Relaxed structures: ScAlO3

A uniaxial stress strained ScAlO3 along [100]. Positive strain is tensile. Indices refer to the conventional cell of the ordered crystal (Cm). The atoms and the rest of the lattice relaxed, so that the only stress is the imposed one.

ScAlO3 (Cm), relaxed in r2SCAN:
{"group": "Cm", "cell": {"a": 11.735, "b": 3.029, "c": 6.323, "beta": 107.01}, "sites": [["Al", "2a", 0.1497, 0.5, 0.3187], ["Al", "2a", 0.3951, 0.5, 0.1931], ["O", "2a", 0.0239, 0.5, 0.7677], ["O", "2a", 0.164, 0, 0.1491], ["O", "2a", 0.1649, 0, 0.5256], ["O", "2a", 0.306, 0.5, 0.8971], ["O", "2a", 0.332, 0.5, 0.4264], ["O", "2a", 0.4784, 0, 0.2294], ["Sc", "2a", 0.1356, 0, 0.8293], ["Sc", "2a", 0.3503, 0, 0.6635]]}

ScAlO3 (Cm), relaxed in PBEsol:
{"group": "Cm", "cell": {"a": 11.646, "b": 3.025, "c": 6.328, "beta": 106.88}, "sites": [["Al", "2a", 0.1502, 0.5, 0.3197], ["Al", "2a", 0.392, 0.5, 0.1908], ["O", "2a", 0.0242, 0.5, 0.7721], ["O", "2a", 0.1631, 0, 0.5242], ["O", "2a", 0.1698, 0, 0.1503], ["O", "2a", 0.3039, 0.5, 0.8925], ["O", "2a", 0.3335, 0.5, 0.4316], ["O", "2a", 0.4775, 0, 0.2249], ["Sc", "2a", 0.1356, 0, 0.8292], ["Sc", "2a", 0.3501, 0, 0.6648]]}

ScAlO3 (Cm), -0.8% uniaxial strain along [100], relaxed in r2SCAN:
{"group": "Cm", "cell": {"a": 11.641, "b": 3.032, "c": 6.336, "beta": 106.74}, "sites": [["Al", "2a", 0.1496, 0.5, 0.3194], ["Al", "2a", 0.3942, 0.5, 0.1912], ["O", "2a", 0.0244, 0.5, 0.7707], ["O", "2a", 0.1637, 0, 0.5252], ["O", "2a", 0.1656, 0, 0.1504], ["O", "2a", 0.3055, 0.5, 0.8958], ["O", "2a", 0.3324, 0.5, 0.4268], ["O", "2a", 0.4778, 0, 0.2278], ["Sc", "2a", 0.1364, 0, 0.831], ["Sc", "2a", 0.3503, 0, 0.6617]]}

ScAlO3 (Cm), -0.8% uniaxial strain along [100], relaxed in PBEsol:
{"group": "Cm", "cell": {"a": 11.553, "b": 3.027, "c": 6.342, "beta": 106.61}, "sites": [["Al", "2a", 0.1501, 0.5, 0.3204], ["Al", "2a", 0.3908, 0.5, 0.1888], ["O", "2a", 0.0246, 0.5, 0.7755], ["O", "2a", 0.1618, 0, 0.5237], ["O", "2a", 0.1719, 0, 0.1516], ["O", "2a", 0.3034, 0.5, 0.891], ["O", "2a", 0.3341, 0.5, 0.4323], ["O", "2a", 0.4769, 0, 0.223], ["Sc", "2a", 0.1364, 0, 0.8308], ["Sc", "2a", 0.3501, 0, 0.663]]}

ScAlO3 (Cm), -1.6% uniaxial strain along [100], relaxed in r2SCAN:
{"group": "Cm", "cell": {"a": 11.547, "b": 3.035, "c": 6.349, "beta": 106.47}, "sites": [["Al", "2a", 0.1495, 0.5, 0.3201], ["Al", "2a", 0.3933, 0.5, 0.1892], ["O", "2a", 0.0247, 0.5, 0.7738], ["O", "2a", 0.1625, 0, 0.5249], ["O", "2a", 0.1673, 0, 0.1517], ["O", "2a", 0.305, 0.5, 0.8945], ["O", "2a", 0.3329, 0.5, 0.4273], ["O", "2a", 0.4773, 0, 0.2261], ["Sc", "2a", 0.1372, 0, 0.8327], ["Sc", "2a", 0.3503, 0, 0.6598]]}

ScAlO3 (Cm), -1.6% uniaxial strain along [100], relaxed in PBEsol:
{"group": "Cm", "cell": {"a": 11.46, "b": 3.028, "c": 6.357, "beta": 106.3}, "sites": [["Al", "2a", 0.1499, 0.5, 0.3213], ["Al", "2a", 0.3894, 0.5, 0.1866], ["O", "2a", 0.025, 0.5, 0.7792], ["O", "2a", 0.1604, 0, 0.5232], ["O", "2a", 0.1741, 0, 0.1529], ["O", "2a", 0.3029, 0.5, 0.8893], ["O", "2a", 0.3346, 0.5, 0.4329], ["O", "2a", 0.4763, 0, 0.2212], ["Sc", "2a", 0.1371, 0, 0.8324], ["Sc", "2a", 0.3502, 0, 0.6609]]}

ScAlO3 (Cm), -2.4% uniaxial strain along [100], relaxed in r2SCAN:
{"group": "Cm", "cell": {"a": 11.453, "b": 3.037, "c": 6.363, "beta": 106.17}, "sites": [["Al", "2a", 0.1495, 0.5, 0.3209], ["Al", "2a", 0.3923, 0.5, 0.1872], ["O", "2a", 0.025, 0.5, 0.777], ["O", "2a", 0.1612, 0, 0.5245], ["O", "2a", 0.1692, 0, 0.1529], ["O", "2a", 0.3046, 0.5, 0.8931], ["O", "2a", 0.3333, 0.5, 0.4278], ["O", "2a", 0.4768, 0, 0.2244], ["Sc", "2a", 0.1378, 0, 0.8343], ["Sc", "2a", 0.3503, 0, 0.6579]]}

ScAlO3 (Cm), -2.4% uniaxial strain along [100], relaxed in PBEsol:
{"group": "Cm", "cell": {"a": 11.366, "b": 3.029, "c": 6.372, "beta": 105.99}, "sites": [["Al", "2a", 0.112, 0, 0.8155], ["Al", "2a", 0.3502, 0, 0.6778], ["O", "2a", 0.0242, 0.5, 0.7806], ["O", "2a", 0.1648, 0, 0.5664], ["O", "2a", 0.1975, 0, 0.1124], ["O", "2a", 0.3234, 0.5, 0.8458], ["O", "2a", 0.3409, 0.5, 0.4773], ["O", "2a", 0.4747, 0, 0.2174], ["Sc", "2a", 0.1498, 0.5, 0.3409], ["Sc", "2a", 0.3623, 0.5, 0.1661]]}

ScAlO3 (Cm), -2.4% uniaxial strain along [100], other dimensions held, relaxed in r2SCAN:
{"group": "Cm", "cell": {"a": 11.453, "b": 3.029, "c": 6.31, "beta": 106.62}, "sites": [["Al", "2a", 0.1496, 0.5, 0.3198], ["Al", "2a", 0.3925, 0.5, 0.1891], ["O", "2a", 0.0249, 0.5, 0.7762], ["O", "2a", 0.1608, 0, 0.5231], ["O", "2a", 0.17, 0, 0.1524], ["O", "2a", 0.3042, 0.5, 0.893], ["O", "2a", 0.3336, 0.5, 0.4292], ["O", "2a", 0.477, 0, 0.2238], ["Sc", "2a", 0.1373, 0, 0.8322], ["Sc", "2a", 0.3501, 0, 0.6612]]}

ScAlO3 (Cm), -2.4% uniaxial strain along [100], other dimensions held, relaxed in PBEsol:
{"group": "Cm", "cell": {"a": 11.367, "b": 3.025, "c": 6.315, "beta": 106.5}, "sites": [["Al", "2a", 0.1499, 0.5, 0.3206], ["Al", "2a", 0.3882, 0.5, 0.1864], ["O", "2a", 0.0252, 0.5, 0.783], ["O", "2a", 0.1585, 0, 0.521], ["O", "2a", 0.1777, 0, 0.1538], ["O", "2a", 0.3019, 0.5, 0.8873], ["O", "2a", 0.3356, 0.5, 0.4354], ["O", "2a", 0.4759, 0, 0.2184], ["Sc", "2a", 0.1371, 0, 0.8316], ["Sc", "2a", 0.35, 0, 0.6625]]}
